Relaxed structures from a DFT study of interstitial Au in AlN (P63mc)

They can include metastable forms and reference structures, such as a clean host or a free molecule. Learned potentials proposed many of the starting structures, and made any amorphous part.

A periodic cell (Al32AuN32, charge +1), relaxed in r2SCAN:
65
Lattice="7.7677 2.6908 -4.9791 -1.5535 8.0724 -4.9791 7.7677 2.6908 4.9791" pbc="T T T"
N 7.718 9.88 -8.23
N 4.655 9.874 -8.035
Al 6.193 8.961 -7.454
Al 3.11 9.024 -7.424
Au 8.894 9.441 -6.542
N 4.748 6.217 -5.564
N 3.081 9.034 -5.562
N 7.795 6.303 -5.54
N 6.158 8.982 -5.5
N 10.859 11.592 -5.526
Al 3.248 7.236 -5.211
Al 7.735 4.493 -4.963
Al 4.671 4.449 -4.942
Al 6.23 7.175 -4.946
Al 4.606 9.886 -4.929
Al 12.393 12.549 -4.946
Al 9.321 7.085 -4.785
Al 10.949 9.876 -4.753
N 9.336 8.936 -4.683
Al 7.573 9.921 -4.657
Al 1.666 6.137 -3.634
N 1.565 4.345 -3.293
N 3.183 7.166 -3.278
N 10.861 4.438 -3.057
N 7.726 4.464 -3.071
N 6.195 7.165 -3.056
N 12.424 7.157 -3.079
N 14.005 9.867 -3.052
N 4.64 4.469 -3.047
N 4.611 9.85 -3.037
N 9.314 7.053 -2.864
N 7.664 9.896 -2.801
N 10.968 9.897 -2.842
Al 9.328 8.946 -2.617
Al 0.029 3.606 -2.486
Al 3.08 3.58 -2.491
Al 6.19 3.578 -2.457
Al 9.279 3.606 -2.491
Al 7.692 6.223 -2.457
Al 10.933 6.207 -2.462
Al 4.63 6.262 -2.484
Al 3.076 8.893 -2.483
Al 6.11 8.922 -2.41
Al 12.508 8.92 -2.446
N 1.532 0.957 -0.564
N 3.063 3.594 -0.571
N 6.172 3.582 -0.562
N 7.67 6.221 -0.598
N 10.95 6.19 -0.601
N 4.616 6.28 -0.561
N 13.979 6.255 -0.565
N 9.255 3.591 -0.51
N 6.139 8.927 -0.549
N 9.34 8.925 -0.529
Al 9.314 6.961 -0.251
Al 7.674 9.906 -0.223
Al 3.085 1.798 0.031
Al 10.866 4.433 0.039
Al 4.624 4.481 0.007
Al 6.187 7.155 0.036
Al 7.693 4.479 0.053
N 7.728 4.489 1.942
N 10.865 4.462 1.927
Al 6.197 3.567 2.524
Al 9.29 3.659 2.553

A periodic cell (Al32AuN32, charge +1), relaxed in r2SCAN:
65
Lattice="7.7677 2.6908 -4.9791 -1.5535 8.0724 -4.9791 7.7677 2.6908 4.9791" pbc="T T T"
N 4.631 9.765 -8.294
N 7.748 9.868 -8.037
Al 6.168 9.001 -7.488
N 7.752 6.344 -5.554
N 4.642 6.383 -5.594
N 3.132 9.007 -5.568
N 6.176 9.002 -5.555
N 9.295 8.97 -5.567
N 10.798 11.606 -5.6
Al 7.842 4.527 -5.225
Al 12.429 12.371 -5.246
Al 0.013 7.161 -4.953
Al 3.084 7.21 -4.975
Al 6.198 7.201 -4.966
Al 9.305 7.2 -4.97
Al 10.836 9.849 -4.975
Al 7.755 9.874 -4.976
Al 4.646 9.789 -4.793
Al 6.039 3.501 -3.666
N 4.544 4.52 -3.311
N 7.791 4.495 -3.273
N 1.539 4.5 -3.067
N 10.861 4.488 -3.09
N 6.198 7.141 -3.075
N 3.08 7.159 -3.087
N 9.28 7.18 -3.08
N 7.761 9.863 -3.081
N 10.837 9.886 -3.085
N 13.97 9.877 -3.074
N 12.318 7.236 -2.87
N 4.653 9.76 -2.877
Al 3.105 3.611 -2.507
Al 9.322 3.582 -2.499
Al 4.638 6.239 -2.517
Al 1.537 6.28 -2.479
Al 7.749 6.275 -2.497
Al 10.784 6.256 -2.472
Al 3.042 8.916 -2.478
Al 6.264 8.911 -2.475
Al 9.315 8.968 -2.484
Al 12.395 9.058 -2.479
Al 10.889 11.68 -2.51
Al -0.006 3.677 -2.435
Au 6.716 3.866 -1.585
N 1.617 0.866 -0.578
N 3.108 3.616 -0.581
N 10.781 6.245 -0.611
N 4.64 6.251 -0.578
N 13.939 6.26 -0.557
N 6.291 8.905 -0.61
N 9.331 8.977 -0.588
N 9.326 3.607 -0.538
N 7.783 6.269 -0.54
Al 12.259 7.279 -0.273
Al 3.129 1.816 -0.002
Al 10.882 4.484 0.017
Al 6.215 7.141 0.014
Al 9.305 7.205 0.023
Al 4.56 4.529 0.186
N 6.154 3.576 0.277
Al 7.922 4.575 0.31
N 10.889 4.503 1.911
N 7.842 4.531 2.164
Al 6.185 3.58 2.336
Al 9.402 3.553 2.538

A periodic cell (Al32AuN32, atomic moments summing to 0.7 μB), relaxed in r2SCAN:
65
Lattice="7.7677 2.6908 -4.9791 -1.5535 8.0724 -4.9791 7.7677 2.6908 4.9791" pbc="T T T"
N 7.732 9.846 -8.038
N 4.647 9.858 -8.032
Al 6.197 8.961 -7.446
N 4.636 6.364 -5.573
N 6.179 8.98 -5.553
N 10.963 11.584 -5.589
N 7.71 6.305 -5.498
N 3.07 8.981 -5.545
N 9.28 8.962 -5.533
Al 3.082 7.184 -4.962
Al 10.868 9.825 -4.965
Al 4.628 9.877 -4.983
Al 7.717 9.87 -4.955
Al 7.772 4.486 -4.948
Al -0.033 7.167 -4.946
Al 6.166 7.211 -4.941
Al 12.442 12.533 -4.949
Al 9.22 7.256 -4.72
Al 3.133 3.601 -3.601
N 1.44 4.595 -3.366
N 4.721 4.515 -3.293
N 7.735 4.477 -3.064
N 3.092 7.136 -3.071
N 6.147 7.186 -3.056
N 4.652 9.859 -3.09
N 7.723 9.902 -3.065
N 10.871 9.854 -3.075
N 13.978 9.88 -3.074
N 10.869 4.357 -2.821
N 9.189 7.243 -2.819
N 12.535 7.232 -2.831
Al 10.873 6.284 -2.619
Al 9.237 3.532 -2.464
Al 6.152 3.587 -2.507
Al 4.623 6.215 -2.498
Al 1.529 6.256 -2.502
Al 7.654 6.251 -2.465
Al 3.172 8.896 -2.46
Al 6.201 8.97 -2.469
Al 12.439 9.038 -2.453
Al 9.281 9.069 -2.457
Al 10.846 11.669 -2.507
Au 2.47 3.26 -1.504
N 9.225 3.545 -0.61
N 6.151 3.596 -0.584
N 4.636 6.215 -0.574
N 7.668 6.228 -0.608
N 14.058 6.225 -0.595
N 6.212 8.943 -0.576
N 9.297 9.067 -0.608
N 1.559 0.882 -0.522
N 10.874 6.276 -0.547
Al 10.876 4.327 -0.285
Al 9.183 7.248 -0.28
Al 12.556 7.248 -0.241
Al 7.728 4.47 0.005
Al 6.176 7.159 0.014
Al 4.717 4.513 0.206
Al 3.124 1.704 0.252
N 3.139 3.627 0.42
N 10.92 4.344 1.607
N 7.764 4.486 1.889
Al 6.287 3.554 2.521
Al 9.351 3.648 2.47
Al 7.795 6.292 2.462

A periodic cell (Al32AuN32, charge -1), relaxed in r2SCAN:
65
Lattice="7.7677 2.6908 -4.9791 -1.5535 8.0724 -4.9791 7.7677 2.6908 4.9791" pbc="T T T"
N 4.861 9.918 -8.494
N 7.766 9.866 -8.11
Al 6.162 8.999 -7.557
N 4.585 6.347 -5.612
N 7.71 6.308 -5.6
N 6.147 8.999 -5.593
N 9.207 8.958 -5.614
N 10.843 11.678 -5.587
Al 12.554 12.637 -5.364
Al 10.848 9.752 -5.25
Al 7.697 4.524 -5.001
Al 6.155 7.202 -5.036
Al 9.232 7.21 -4.988
Al 7.713 9.888 -5.018
Al 3.078 7.132 -4.796
Al 4.698 9.897 -4.759
N 3.05 8.924 -4.5
Al 10.836 11.742 -3.624
N 10.849 9.845 -3.346
N 4.627 4.485 -3.152
N 1.523 4.471 -3.109
N 7.659 4.503 -3.114
N 6.18 7.181 -3.144
N 9.236 7.248 -3.102
N 12.376 7.228 -3.115
N 7.765 9.909 -3.128
N 13.956 9.883 -3.104
N 3.087 7.028 -2.852
N 10.692 4.582 -2.838
N 4.751 9.946 -2.841
Al 3.116 3.488 -2.566
Al 6.104 3.467 -2.558
Al 3.066 8.957 -2.634
Al 9.337 9.061 -2.55
Al 12.355 9.051 -2.557
Al 9.16 3.564 -2.527
Al 1.48 6.221 -2.491
Al 4.696 6.216 -2.5
Al 7.726 6.285 -2.519
Al 10.801 6.412 -2.519
Al 6.292 8.946 -2.525
Au 4.607 1.604 -1.519
N 9.165 3.54 -0.693
N 10.836 6.412 -0.673
N 13.93 6.403 -0.676
N 6.319 8.914 -0.69
N 1.507 0.941 -0.604
N 4.716 6.247 -0.635
N 7.766 6.294 -0.625
N 9.342 9.032 -0.622
N 3.014 3.63 -0.542
N 6.197 3.602 -0.546
Al 10.683 4.573 -0.387
Al 12.385 7.227 -0.05
Al 4.625 4.484 -0.018
Al 7.734 4.516 -0.016
Al 6.219 7.178 -0.022
Al 9.293 7.22 -0.022
Al 7.771 9.892 -0.04
Al 2.968 1.839 0.225
N 10.607 4.546 1.461
N 7.723 4.533 1.87
Al 9.298 3.638 2.405
Al 6.179 3.706 2.459
Al 7.742 6.3 2.464

A periodic cell (Al32AuN32, charge -2, atomic moments summing to 0.4 μB), relaxed in r2SCAN:
65
Lattice="7.7677 2.6908 -4.9791 -1.5535 8.0724 -4.9791 7.7677 2.6908 4.9791" pbc="T T T"
N 4.685 9.915 -8.043
N 7.835 9.903 -8.011
Al 3.09 9.124 -7.453
Al 6.264 9.097 -7.441
N 7.903 6.222 -5.592
N 3.115 9.142 -5.611
N 6.2 9.123 -5.599
N 4.679 6.298 -5.544
N 10.852 11.671 -5.5
N 9.26 9.009 -5.436
Al 2.962 7.304 -5.343
Al 6.389 7.288 -5.32
Al 7.815 4.485 -4.926
Al 0.012 7.178 -4.919
Al 9.341 7.199 -4.916
Al 4.661 9.905 -4.947
Al 7.724 9.919 -4.913
Al 12.447 12.544 -4.943
Al 10.823 9.885 -4.757
Al 4.665 6.341 -3.627
N 2.963 7.344 -3.493
N 6.381 7.311 -3.464
N 4.694 4.327 -3.421
N 4.669 9.834 -3.05
N 1.621 4.546 -3.046
N 7.785 4.506 -3.032
N 10.865 4.486 -3.043
N 9.282 7.167 -3.034
N 7.702 9.919 -3.027
N 10.718 9.987 -2.755
N 14.139 9.965 -2.761
N 12.441 7.021 -2.741
Al 0.135 3.591 -2.464
Al 3.197 3.731 -2.463
Al 6.176 3.696 -2.477
Al 3.112 8.922 -2.501
Al 6.193 8.893 -2.484
Al 9.202 8.953 -2.468
Al 12.44 8.992 -2.517
Al 9.333 3.602 -2.443
Al 10.788 6.234 -2.435
Al 1.745 6.337 -2.437
Al 7.609 6.307 -2.44
Au 4.615 6.258 -1.475
N 14.12 6.222 -0.602
N 10.792 6.25 -0.595
N 9.226 8.929 -0.62
N 1.596 0.897 -0.543
N 3.154 3.633 -0.499
N 6.192 3.633 -0.51
N 9.315 3.62 -0.547
N 7.788 6.311 -0.478
N 6.226 8.937 -0.523
Al 12.456 7.021 -0.301
Al 7.766 4.519 0.028
Al 3.119 1.829 0.05
Al 10.85 4.518 0.056
Al 9.338 7.206 0.051
Al 6.247 7.175 0.217
Al 4.674 4.457 0.294
N 4.652 6.288 0.66
N 7.79 4.498 1.915
N 10.839 4.576 1.943
Al 6.309 3.522 2.533
Al 9.34 3.618 2.544

A periodic cell (Al32AuN32, charge -2, atomic moments summing to 0.4 μB), relaxed in r2SCAN:
65
Lattice="7.7677 2.6908 -4.9791 -1.5535 8.0724 -4.9791 7.7677 2.6908 4.9791" pbc="T T T"
N 7.623 10.009 -8.46
N 4.731 9.855 -8.001
Al 3.162 9.037 -7.441
Al 6.421 8.963 -7.414
Au 9.15 8.868 -6.455
N 4.792 6.183 -5.593
N 3.091 9.075 -5.594
N 7.801 6.261 -5.451
N 10.89 11.597 -5.496
N 6.148 8.978 -5.424
Al 3.277 7.242 -5.311
Al 4.709 4.442 -4.93
Al 7.772 4.469 -4.919
Al 6.236 7.161 -4.919
Al 4.609 9.883 -4.906
Al 12.439 12.517 -4.908
Al 10.866 9.82 -4.809
Al 9.32 7.11 -4.689
Al 7.69 9.866 -4.711
N 9.289 8.946 -4.322
Al 1.565 6.29 -3.623
N 1.623 4.28 -3.436
N 3.266 7.242 -3.448
N 10.881 4.412 -3.057
N 12.445 7.147 -3.072
N 14.026 9.872 -3.066
N 7.749 4.447 -3.032
N 4.674 4.463 -3.03
N 6.183 7.14 -3.036
N 4.581 9.876 -3.02
N 11.02 9.913 -2.772
N 9.337 6.983 -2.74
N 7.6 9.957 -2.746
Al 9.319 3.514 -2.503
Al 3.08 3.615 -2.496
Al 4.545 6.273 -2.468
Al 3.071 8.836 -2.471
Al 6.085 8.922 -2.458
Al 12.55 8.928 -2.47
Al 9.328 8.954 -2.519
Al 6.225 3.553 -2.437
Al 0.1 3.748 -2.445
Al 7.683 6.198 -2.439
Al 10.974 6.169 -2.45
N 1.558 1.029 -0.626
N 7.679 6.213 -0.598
N 11.016 6.177 -0.609
N 6.119 8.887 -0.612
N 9.335 8.95 -0.562
N 3.075 3.603 -0.527
N 6.202 3.584 -0.542
N 9.294 3.555 -0.522
N 14.021 6.233 -0.541
N 4.65 6.268 -0.52
Al 9.352 6.981 -0.313
Al 7.622 9.955 -0.349
Al 3.103 1.797 0.026
Al 10.894 4.427 0.033
Al 4.65 4.482 0.02
Al 6.208 7.154 0.041
Al 7.737 4.486 0.067
N 10.904 4.473 1.913
N 7.732 4.556 1.953
Al 6.232 3.584 2.544
Al 9.296 3.714 2.514

A periodic cell (Al32AuN32, charge +3, atomic moments summing to 1.6 μB), relaxed in r2SCAN:
65
Lattice="7.7677 2.6908 -4.9791 -1.5535 8.0724 -4.9791 7.7677 2.6908 4.9791" pbc="T T T"
N 7.71 9.862 -8.155
N 4.648 9.848 -8.031
Al 6.185 8.928 -7.433
Al 3.102 9.005 -7.406
Au 9.295 10.081 -6.611
N 7.762 6.277 -5.555
N 4.7 6.223 -5.524
N 3.09 9.002 -5.53
N 6.205 8.954 -5.527
N 10.85 11.572 -5.538
Al 3.182 7.204 -5.189
Al 7.71 4.485 -4.982
Al 4.649 9.869 -4.969
Al 4.655 4.44 -4.938
Al 9.3 7.07 -4.872
Al 6.214 7.156 -4.942
N 9.301 8.93 -4.868
Al 12.418 12.541 -4.932
Al 7.612 9.837 -4.698
Al 10.994 9.823 -4.692
Al 1.537 6.1 -3.539
N 1.54 4.345 -3.211
N 3.122 7.166 -3.18
N 7.684 4.486 -3.096
N 10.852 4.473 -3.077
N 6.165 7.167 -3.051
N 12.425 7.154 -3.068
N 4.677 9.874 -3.076
N 4.619 4.461 -3.05
N 13.988 9.845 -3.05
N 9.296 7.108 -2.946
N 7.701 9.866 -2.835
N 10.92 9.859 -2.828
Al 9.22 3.672 -2.561
Al 3.151 9.035 -2.561
Al 3.081 3.568 -2.472
Al 6.168 3.57 -2.47
Al 4.641 6.233 -2.45
Al 7.683 6.245 -2.479
Al 10.907 6.249 -2.474
Al 9.307 8.931 -2.496
Al 6.138 8.918 -2.413
Al 12.495 8.907 -2.42
N 1.523 0.937 -0.557
N 9.3 3.528 -0.559
N 3.071 3.585 -0.572
N 6.181 3.561 -0.581
N 7.697 6.194 -0.609
N 10.915 6.196 -0.602
N 13.958 6.233 -0.576
N 4.628 6.255 -0.544
N 6.151 8.915 -0.54
N 9.304 8.902 -0.461
Al 9.303 6.943 -0.162
Al 7.663 9.906 -0.196
Al 3.083 1.8 0.008
Al 7.691 4.444 0.034
Al 4.637 4.454 0.015
Al 6.198 7.128 0.04
Al 10.869 4.461 0.064
N 7.748 4.467 1.917
N 10.865 4.453 1.936
Al 6.209 3.577 2.512
Al 9.295 3.632 2.545
Al 7.766 6.26 2.502

A periodic cell (Al32AuN32, charge -3), relaxed in r2SCAN:
65
Lattice="7.7677 2.6908 -4.9791 -1.5535 8.0724 -4.9791 7.7677 2.6908 4.9791" pbc="T T T"
N 4.857 9.995 -8.674
N 7.691 9.804 -8.057
Al 5.957 9.022 -7.465
Au 3.03 9.358 -6.561
N 10.864 11.655 -5.679
N 4.586 6.348 -5.564
N 7.715 6.3 -5.57
N 9.226 8.964 -5.604
N 6.235 8.981 -5.455
Al 12.578 12.661 -5.524
Al 10.863 9.752 -5.256
Al 6.17 7.195 -4.994
Al 9.226 7.229 -4.962
Al 7.759 9.923 -4.979
Al 7.631 4.512 -4.946
Al 4.679 9.881 -4.866
Al 3.068 7.138 -4.765
N 3.033 8.944 -4.473
Al 10.843 11.85 -3.758
N 10.857 9.844 -3.369
N 4.609 4.424 -3.109
N 1.535 4.456 -3.078
N 7.603 4.517 -3.063
N 6.172 7.161 -3.115
N 9.206 7.281 -3.082
N 12.4 7.265 -3.115
N 13.95 9.895 -3.078
N 7.812 9.967 -3.095
N 3.075 7.003 -2.853
N 10.677 4.593 -2.82
N 4.761 9.962 -2.838
Al 9.121 3.539 -2.588
Al 10.805 6.449 -2.584
Al 3.075 8.954 -2.65
Al 6.325 8.965 -2.579
Al 3.11 3.375 -2.523
Al 6.089 3.387 -2.506
Al -0.018 3.606 -2.489
Al 1.448 6.208 -2.475
Al 4.688 6.181 -2.494
Al 7.716 6.286 -2.476
Al 9.349 9.109 -2.508
Al 12.35 9.085 -2.525
N 10.833 6.476 -0.75
N 9.151 3.525 -0.749
N 13.896 6.449 -0.731
N 6.332 8.879 -0.741
Al 10.678 4.6 -0.597
N 4.727 6.252 -0.64
N 7.778 6.291 -0.585
N 9.325 9.033 -0.568
N 6.203 3.629 -0.491
N 3.023 3.674 -0.471
N 1.384 0.891 -0.424
Al 4.635 4.503 -0.002
Al 7.779 4.503 0.02
Al 6.22 7.184 -0.003
Al 9.312 7.207 0.007
Al 12.367 7.207 -0.035
Al 7.712 9.857 0.023
Al 2.949 1.824 0.11
N 10.656 4.625 1.22
N 7.819 4.533 1.904
Al 6.223 3.74 2.415
Al 9.548 3.704 2.505

A periodic cell (Al32AuN32, charge -2, atomic moments summing to 0.4 μB), relaxed in r2SCAN:
65
Lattice="7.7677 2.6908 -4.9791 -1.5535 8.0724 -4.9791 7.7677 2.6908 4.9791" pbc="T T T"
N 7.74 9.821 -8.042
N 4.65 9.851 -8.039
Al 6.192 8.96 -7.448
Al 3.007 9.116 -7.443
N 4.625 6.392 -5.603
N 6.175 8.97 -5.55
N 10.98 11.578 -5.605
N 7.704 6.29 -5.495
N 3.066 8.955 -5.472
N 9.261 8.982 -5.497
Al 3.077 7.164 -4.951
Al 4.623 9.864 -4.966
Al 7.764 4.481 -4.945
Al -0.014 7.179 -4.949
Al 6.155 7.196 -4.941
Al 10.857 9.838 -4.945
Al 7.703 9.874 -4.942
Al 12.443 12.526 -4.946
Al 9.276 7.178 -4.818
Al 3.056 3.587 -3.646
N 1.358 4.576 -3.506
N 4.79 4.588 -3.458
N 7.698 4.442 -3.065
N 3.078 7.096 -3.059
N 6.123 7.189 -3.054
N 4.65 9.851 -3.078
N 7.692 9.907 -3.055
N 10.859 9.916 -3.064
N 13.989 9.879 -3.062
N 10.85 4.299 -2.756
N 9.14 7.258 -2.786
N 12.559 7.258 -2.762
Al 9.201 3.502 -2.465
Al 0.086 3.627 -2.489
Al 6.021 3.569 -2.463
Al 1.543 6.153 -2.491
Al 4.606 6.175 -2.5
Al 7.626 6.227 -2.494
Al 10.853 6.272 -2.536
Al 3.166 8.864 -2.471
Al 6.194 8.96 -2.458
Al 9.277 9.086 -2.495
Al 12.424 9.083 -2.463
Au 3.128 3.549 -1.49
N 9.183 3.527 -0.626
N 7.629 6.202 -0.645
N 14.083 6.197 -0.623
N 10.858 6.266 -0.584
N 6.225 8.94 -0.567
N 9.297 9.095 -0.646
N 1.578 0.92 -0.537
N 6.185 3.595 -0.495
N 4.633 6.212 -0.538
Al 9.136 7.261 -0.381
Al 10.858 4.291 -0.346
Al 12.566 7.253 -0.332
Al 7.741 4.481 0.028
Al 6.184 7.151 0.03
Al 3.104 1.743 0.26
Al 4.684 4.478 0.26
N 3.091 3.575 0.642
N 10.83 4.286 1.51
N 7.803 4.516 1.921
Al 6.315 3.558 2.509
Al 9.366 3.655 2.477

A periodic cell (Al32AuN32, charge -2, atomic moments summing to 0.4 μB), relaxed in r2SCAN:
65
Lattice="7.7677 2.6908 -4.9791 -1.5535 8.0724 -4.9791 7.7677 2.6908 4.9791" pbc="T T T"
N 4.864 9.966 -8.596
N 7.728 9.839 -8.085
Al 6.061 9.012 -7.511
Au 3.049 9.452 -6.516
N 4.585 6.348 -5.585
N 7.712 6.304 -5.586
N 9.216 8.962 -5.61
N 10.849 11.672 -5.634
N 6.2 8.992 -5.524
Al 12.568 12.654 -5.454
Al 10.856 9.751 -5.261
Al 7.659 4.519 -4.973
Al 6.164 7.2 -5.016
Al 9.229 7.221 -4.977
Al 7.741 9.907 -4.997
Al 3.074 7.134 -4.772
Al 4.691 9.889 -4.805
N 3.044 8.932 -4.467
Al 10.841 11.798 -3.692
N 10.852 9.847 -3.367
N 4.619 4.448 -3.126
N 1.529 4.462 -3.092
N 7.631 4.51 -3.089
N 6.177 7.172 -3.131
N 12.387 7.248 -3.118
N 9.222 7.267 -3.093
N 7.79 9.94 -3.109
N 13.952 9.891 -3.09
N 10.68 4.591 -2.838
N 3.082 7.013 -2.845
N 4.759 9.956 -2.837
Al 9.14 3.554 -2.554
Al 10.802 6.432 -2.552
Al 3.068 8.957 -2.632
Al 6.311 8.954 -2.55
Al 3.118 3.429 -2.534
Al 6.095 3.421 -2.527
Al 1.462 6.214 -2.484
Al 4.694 6.196 -2.497
Al 7.723 6.286 -2.498
Al 9.347 9.087 -2.53
Al 12.349 9.072 -2.541
N 9.158 3.533 -0.72
N 10.834 6.445 -0.712
N 13.909 6.43 -0.707
N 6.327 8.895 -0.716
N 4.724 6.248 -0.639
N 7.771 6.292 -0.605
N 9.335 9.034 -0.594
N 1.437 0.921 -0.529
N 6.199 3.611 -0.522
N 3.018 3.653 -0.513
Al 10.677 4.59 -0.494
Al 4.629 4.492 -0.013
Al 7.754 4.51 0
Al 6.219 7.181 -0.012
Al 9.302 7.213 -0.006
Al 12.375 7.218 -0.041
Al 7.741 9.878 -0.01
Al 2.964 1.834 0.166
N 10.624 4.592 1.338
N 7.772 4.533 1.886
Al 6.199 3.727 2.435
Al 9.412 3.672 2.454
Al 7.744 6.301 2.476

A periodic cell (Al78AuN78, charge +3, atomic moments summing to 1.6 μB), relaxed in r2SCAN:
157
Lattice="10.8748 2.6908 4.9791 6.2141 5.3816 -9.9581 -1.5535 8.0724 9.9581" pbc="T T T"
N 6.178 7.156 -7.632
Al 7.826 6.288 -7.306
N 10.866 6.279 -5.54
N 7.793 6.26 -5.446
N 4.615 6.311 -5.332
Al 12.411 7.185 -4.963
Al 4.662 4.479 -4.91
Al 7.794 4.474 -4.862
Al 6.228 7.189 -4.911
Al 9.341 7.188 -4.91
Au 16.713 8.296 -4.145
N 12.427 7.184 -3.063
N 7.771 9.858 -3.068
N 10.871 9.874 -3.074
N 13.981 9.869 -3.062
N 4.664 4.482 -3.025
N 7.789 4.479 -2.972
N 6.226 7.18 -3.025
N 9.336 7.184 -3.023
N 15.543 7.222 -2.654
Al 3.115 3.605 -2.466
Al 6.207 3.587 -2.454
Al 4.658 6.287 -2.468
Al 7.773 6.294 -2.453
Al 13.943 6.275 -2.454
Al 6.229 8.957 -2.458
Al 9.327 8.98 -2.469
Al 12.409 8.984 -2.475
Al 10.877 6.29 -2.448
Al 15.396 9.053 -2.168
N 1.584 0.875 -0.686
N 4.7 11.65 -0.683
N 3.082 3.587 -0.572
N 6.186 3.593 -0.567
N 4.648 6.292 -0.565
N 7.754 6.302 -0.566
N 13.982 6.284 -0.556
N 6.203 8.994 -0.561
N 9.32 8.982 -0.577
N 12.425 8.996 -0.577
N 7.815 11.636 -0.605
N 10.868 11.657 -0.586
N 13.978 11.656 -0.579
N 10.883 6.298 -0.53
Al 6.314 12.504 -0.061
Al 3.1 1.811 0.026
Al 4.634 4.502 0.015
Al 7.703 4.524 -0.016
Al 10.919 4.522 0.02
Al 3.101 7.192 0.017
Al 6.193 7.193 0.02
Al 9.296 7.203 -0.006
Al 12.452 7.217 0.007
Al 4.651 9.869 0.036
Al 7.772 9.855 0.021
Al 10.862 9.871 0.02
Al 12.416 12.528 -0.007
Al 9.339 12.557 0.017
Al 13.929 9.901 0.113
N 3.074 1.791 1.921
N 6.151 1.814 1.884
N 1.537 4.482 1.905
N 4.629 4.495 1.914
N 7.694 4.529 1.879
N 3.102 7.195 1.913
N 6.194 7.2 1.918
N 9.274 7.219 1.887
N 12.467 7.229 1.892
N 4.656 9.897 1.928
N 7.747 9.891 1.92
N 10.855 9.859 1.924
N 12.402 12.504 1.886
N 15.538 12.514 1.897
N 6.194 12.576 1.908
N 9.31 12.562 1.921
N 10.912 4.531 2.034
N 13.96 9.892 1.981
Al 9.245 3.634 2.181
Al 10.874 6.478 2.39
Al 12.257 14.258 2.39
Al 3.09 3.595 2.51
Al 6.167 3.602 2.5
Al 1.563 6.282 2.489
Al 4.649 6.291 2.502
Al 7.735 6.314 2.504
Al 3.106 8.979 2.506
Al 6.206 8.978 2.522
Al 9.292 9 2.522
Al 12.422 9.004 2.542
Al 10.85 11.637 2.523
Al 7.785 11.656 2.536
Al 13.971 11.668 2.532
Al 9.287 14.353 2.519
Al 4.692 11.608 2.652
Al 10.898 4.594 4.059
Al 13.903 15.176 4.063
N 9.24 3.637 4.175
N 10.865 6.373 4.306
N 12.346 14.314 4.308
N 0.012 3.594 4.422
N 3.107 3.579 4.407
N 6.21 3.588 4.398
N 1.578 6.27 4.384
N 4.67 6.281 4.4
N 7.767 6.285 4.403
N 3.126 8.978 4.401
N 6.218 8.978 4.423
N 9.304 8.985 4.423
N 12.413 8.988 4.43
N 7.763 11.668 4.43
N 10.858 11.663 4.424
N 13.974 11.693 4.421
N 4.693 11.653 4.514
Al 1.569 4.485 4.996
Al 4.653 4.492 4.987
Al 7.73 4.508 4.994
Al 3.123 7.179 4.978
Al 6.211 7.184 4.999
Al 9.305 7.194 4.994
Al 12.424 7.196 4.995
Al 4.673 9.847 5.046
Al 1.592 9.877 4.98
Al 7.761 9.875 5.031
Al 10.86 9.874 5.02
Al 9.314 12.563 5.029
Al 12.41 12.554 5.003
N 0.052 7.149 6.828
N 3.121 7.186 6.877
N 6.217 7.185 6.902
N 9.319 7.18 6.893
N 1.596 9.89 6.871
N 4.671 9.861 6.935
N 7.767 9.879 6.949
N 10.868 9.874 6.927
N 9.315 12.562 6.948
N 12.422 12.577 6.899
Al 0.124 8.913 7.348
Al 1.61 6.254 7.453
Al 4.663 6.281 7.475
Al 7.759 6.29 7.481
Al 10.868 6.325 7.503
Al 3.124 8.965 7.489
Al 6.214 8.967 7.51
Al 9.319 8.97 7.497
Al 10.879 11.668 7.497
Al 7.78 11.659 7.556
N 3.078 8.964 9.384
N 6.199 8.967 9.429
N 9.316 8.957 9.419
N 10.887 11.669 9.418
N 7.778 11.661 9.545
Al 10.908 9.847 9.913
Al 9.32 7.14 9.964
Al 7.759 9.819 9.978
Al 4.619 9.88 9.95
N 7.748 9.814 11.993
Al 9.437 8.896 12.33
